Computed properties of Au3Cu3Sn5In (P3m1)

This crystal was derived from Au3Cu3Sn5Bi (P3m1; itself made from SnCu by substitution) by replacing Bi by In.

How was it computed?
Structure relaxed by r2SCAN in the program VASP. Relaxed separately: PBEsol (VASP) and the machine-learned potential MACE-MPA-0.

Computing times, on virtual CPUs of a shared Intel Xeon server
Method | k-points | One run
r2SCAN (VASP) | 9×9×2 | not given
r2SCAN (GPAW) | 9×9×2 | 3.1 min on 8 CPUs
PBEsol (VASP) | 9×9×2 | not given
LAK (VASP) | 9×9×2 | not given
MACE-MPA-0 | n/a | under 1 s on 1 CPU
One run is the wall time to compute the 12-atom cell from scratch, at fixed geometry with those k-points, plus any analysis of its bands, orbitals and charges, which differs between methods.

The density of states is a broadened average over interpolated bands, and can be 20% or more from the value at the Fermi level itself.

Where are the atoms?
The crystal is trigonal (P3m1). Its primitive cell in extended XYZ format, in Å:
12
Lattice="2.1169 -3.6666 0 2.1169 3.6666 0 0 0 15.9789" pbc="T T T"
Cu 2.117 1.222 0.214
Cu 2.117 1.222 2.661
Cu 2.117 1.222 5.119
Sn 2.117 -1.222 1.465
Sn 2.117 -1.222 6.296
Sn 0 0 9.192
Sn 2.117 -1.222 12.096
Sn 0 0 15.005
Au 2.117 1.222 7.751
Au 2.117 1.222 10.649
Au 2.117 1.222 13.553
In 0 0 3.883

What does the calculation predict?
Method | Formation energy (eV/atom) | Volume per atom (Å³) | Bulk modulus (GPa) | Density of states within 0.4 eV of E_F (states/eV per atom)
r2SCAN | −0.079 | 20.67 | n/a | 0.32
PBEsol | −0.135 | 20.27 | n/a | 0.34
MACE-MPA-0 | −0.097 | 21.59 | 69 | n/a

It has no band gap in r2SCAN.

What is known of its stability?
At 0 K, MACE-MPA-0 finds no imaginary vibration in a supercell of 48 atoms.